Relaxed structures: BeCdO2

Films of BeCdO2 with (110) faces were cut to different thicknesses. Each has the bulk's composition, and bare surfaces. Indices refer to the conventional cell of the ordered crystal (I-42d). The in-plane lattice was held at the bulk's, and all atoms relaxed.

The (110) surface of BeCdO2 (I-42d), 4.9 Å film, relaxed in HSE06:
12
Lattice="5.0695 0.0012 0 -0.8527 4.9973 0 0 0 16.9112" pbc="T T F"
O 1.554 0.457 6.591
Cd 2.289 2.367 6.738
Be 0.192 0.024 7.138
O 3.974 3.518 7.165
O 4.469 0.985 8.101
Be 4.557 2.573 8.456
Cd 1.837 4.867 8.456
O 1.038 2.925 8.81
O 3.527 2.988 9.747
Be 2.117 2.306 9.773
Cd -0.692 4.841 10.173
O 1.919 0.891 10.32

The (110) surface of BeCdO2 (I-42d), 4.9 Å film, relaxed in PBEsol:
12
Lattice="5.0652 0 0 -0.8531 4.9928 0 0 0 16.9112" pbc="T T F"
O 1.558 0.464 6.577
Cd 2.294 2.366 6.778
Be 0.192 0.028 7.13
O 3.987 3.51 7.16
O 4.46 0.988 8.093
Be 4.547 2.574 8.456
Cd 1.824 4.87 8.456
O 1.03 2.927 8.818
Be 2.111 2.303 9.781
O 3.53 2.968 9.751
Cd -0.693 4.829 10.133
O 1.911 0.882 10.334

The (110) surface of BeCdO2 (I-42d), 4.9 Å film, relaxed in r2SCAN:
12
Lattice="5.0498 0.0398 0 -0.8114 4.9844 0 0 0 16.9112" pbc="T T F"
O 1.562 0.447 6.578
Cd 2.284 2.372 6.753
Be 0.191 0.026 7.12
O 3.972 3.551 7.162
O 4.46 1.033 8.089
Be 4.548 2.613 8.456
Cd 1.889 4.856 8.456
O 1.041 2.926 8.822
O 3.526 3.022 9.749
Be 2.126 2.319 9.791
Cd -0.646 4.845 10.159
O 1.942 0.897 10.333

The (110) surface of BeCdO2 (I-42d), 6.5 Å film, relaxed in HSE06:
16
Lattice="5.0695 0.0012 0 -0.8527 4.9973 0 0 0 18.5442" pbc="T T F"
O 1.531 0.426 6.575
Cd 2.209 2.386 6.786
Be -0.671 4.956 7.131
O 3.978 3.459 7.186
O 4.477 0.923 8.12
Be 4.591 2.539 8.446
Cd 1.75 4.92 8.438
O 1.11 2.886 8.743
O 3.645 2.886 9.802
Be 2.056 2.538 10.098
Cd -0.785 4.919 10.106
O 1.942 0.922 10.424
O 1.443 3.458 11.358
Be 1.864 4.956 11.413
Cd -0.326 2.385 11.759
O 4.066 0.426 11.969

The (110) surface of BeCdO2 (I-42d), 6.5 Å film, relaxed in PBEsol:
16
Lattice="5.0652 0 0 -0.8531 4.9928 0 0 0 18.5442" pbc="T T F"
O 1.532 0.43 6.564
Cd 2.229 2.372 6.817
Be -0.675 4.956 7.128
O 3.99 3.45 7.176
O 4.46 0.926 8.115
Be 4.583 2.54 8.442
Cd 1.732 4.913 8.444
O 1.102 2.88 8.753
O 3.635 2.88 9.791
Be 2.05 2.54 10.102
Cd -0.8 4.913 10.1
O 1.928 0.926 10.429
O 1.458 3.45 11.368
Be 1.858 4.956 11.416
Cd -0.304 2.372 11.727
O 4.065 0.43 11.981

The (110) surface of BeCdO2 (I-42d), 6.5 Å film, relaxed in r2SCAN:
16
Lattice="5.0498 0.0398 0 -0.8114 4.9844 0 0 0 18.5442" pbc="T T F"
O 1.543 0.416 6.558
Cd 2.205 2.394 6.786
Be -0.627 4.944 7.111
O 3.977 3.492 7.176
O 4.475 0.969 8.107
Be 4.582 2.576 8.439
Cd 1.804 4.922 8.441
O 1.112 2.896 8.751
O 3.637 2.916 9.794
Be 2.057 2.556 10.106
Cd -0.721 4.902 10.103
O 1.95 0.949 10.438
O 1.452 3.472 11.368
Be 1.898 4.964 11.434
Cd -0.32 2.374 11.758
O 4.068 0.436 11.986

The (110) surface of BeCdO2 (I-42d), 8.2 Å film, relaxed in HSE06:
20
Lattice="5.0695 0.0012 0 -0.8527 4.9973 0 0 0 20.1773" pbc="T T F"
O 1.544 0.451 6.574
Cd 2.265 2.39 6.793
Be -0.659 4.982 7.122
O 4.018 3.48 7.186
O 4.469 0.945 8.102
Be 4.628 2.561 8.438
Cd 1.724 4.922 8.457
O 1.146 2.871 8.758
O 3.689 2.909 9.791
Cd 5.044 0.022 10.089
Be 2.095 2.511 10.089
O 1.97 0.872 10.387
O 1.579 3.385 11.419
Be 2.472 0.006 11.739
Cd -0.345 2.47 11.72
O 4.038 0.434 12.075
O 1.463 0.451 12.991
Be -0.805 4.809 13.056
Cd 2.243 2.364 13.384
O 4.032 3.4 13.603

The (110) surface of BeCdO2 (I-42d), 8.2 Å film, relaxed in PBEsol:
20
Lattice="5.0652 0 0 -0.8531 4.9928 0 0 0 20.1773" pbc="T T F"
O 1.55 0.457 6.56
Cd 2.289 2.377 6.823
Be -0.659 4.988 7.122
O 4.029 3.479 7.184
O 4.458 0.955 8.098
Be 4.624 2.567 8.44
Cd 1.716 4.915 8.456
O 1.144 2.867 8.764
O 3.683 2.909 9.791
Cd 5.03 0.03 10.089
Be 2.091 2.509 10.089
O 1.965 0.873 10.387
O 1.579 3.383 11.413
Be 2.461 0.002 11.737
Cd -0.343 2.474 11.721
O 4.021 0.438 12.079
O 1.461 0.435 12.993
Be -0.816 4.802 13.056
Cd 2.255 2.336 13.354
O 4.022 3.388 13.617

The (110) surface of BeCdO2 (I-42d), 8.2 Å film, relaxed in r2SCAN:
20
Lattice="5.0498 0.0398 0 -0.8114 4.9844 0 0 0 20.1773" pbc="T T F"
O 1.552 0.446 6.55
Cd 2.269 2.397 6.788
Be -0.617 4.972 7.098
O 4.021 3.514 7.175
O 4.463 0.99 8.085
Be 4.624 2.598 8.429
Cd 1.77 4.925 8.452
O 1.155 2.877 8.758
O 3.69 2.932 9.785
Cd 5.027 0.059 10.089
Be 2.103 2.526 10.089
O 1.97 0.893 10.392
O 1.597 3.401 11.419
Be 2.457 0.028 11.748
Cd -0.318 2.45 11.725
O 4.014 0.459 12.092
O 1.452 0.469 13.002
Be -0.767 4.795 13.08
Cd 2.258 2.384 13.39
O 4.06 3.419 13.627

The (110) surface of BeCdO2 (I-42d), 9.8 Å film, relaxed in HSE06:
24
Lattice="5.0695 0.0012 0 -0.8527 4.9973 0 0 0 21.8103" pbc="T T F"
O 1.54 0.426 6.582
Cd 2.264 2.36 6.793
Be -0.669 4.968 7.122
O 4.005 3.468 7.181
O 4.453 0.935 8.093
Be 4.613 2.552 8.432
Cd 1.727 4.885 8.462
O 1.131 2.84 8.759
O 3.667 2.918 9.776
Cd 5.047 0.057 10.094
Be 2.082 2.483 10.081
O 1.99 0.851 10.398
O 1.563 3.349 11.412
Cd 4.621 2.555 11.716
Be 1.655 4.981 11.729
O 4.094 0.419 12.035
O 1.558 0.342 13.051
Cd 2.153 2.386 13.349
Be 5.04 0.053 13.379
O 4.027 3.434 13.717
O 4.431 0.969 14.63
Be -0.243 2.47 14.688
Cd 1.838 4.858 15.017
O 1.114 2.925 15.228

The (110) surface of BeCdO2 (I-42d), 9.8 Å film, relaxed in PBEsol:
24
Lattice="5.0652 0 0 -0.8531 4.9928 0 0 0 21.8103" pbc="T T F"
O 1.545 0.429 6.569
Cd 2.283 2.345 6.826
Be -0.67 4.971 7.122
O 4.013 3.463 7.179
O 4.442 0.942 8.09
Be 4.607 2.554 8.436
Cd 1.719 4.875 8.46
O 1.125 2.835 8.769
O 3.657 2.912 9.776
Cd 5.036 0.055 10.09
Be 2.074 2.478 10.086
O 1.985 0.848 10.396
O 1.558 3.344 11.414
Cd 4.61 2.552 11.72
Be 1.648 4.975 11.724
O 4.084 0.416 12.034
O 1.552 0.339 13.041
Be 5.034 0.057 13.374
Cd 2.146 2.379 13.35
O 4.015 3.439 13.72
O 4.439 0.967 14.631
Be -0.243 2.475 14.688
Cd 1.857 4.842 14.985
O 1.118 2.925 15.242

The (110) surface of BeCdO2 (I-42d), 9.8 Å film, relaxed in r2SCAN:
24
Lattice="5.0498 0.0398 0 -0.8114 4.9844 0 0 0 21.8103" pbc="T T F"
O 1.547 0.42 6.555
Cd 2.275 2.361 6.785
Be -0.63 4.962 7.094
O 4.005 3.505 7.168
O 4.44 0.985 8.068
Be 4.61 2.591 8.42
Cd 1.774 4.877 8.45
O 1.141 2.839 8.757
O 3.669 2.945 9.767
Cd 5.026 0.108 10.086
Be 2.092 2.492 10.079
O 1.995 0.864 10.396
O 1.589 3.356 11.414
Cd 4.621 2.6 11.725
Be 1.686 4.984 11.731
O 4.075 0.453 12.044
O 1.547 0.347 13.053
Be 5.016 0.099 13.39
Cd 2.18 2.385 13.361
O 4.035 3.477 13.743
O 4.411 1.013 14.642
Be -0.224 2.47 14.717
Cd 1.869 4.853 15.025
O 1.141 2.912 15.256
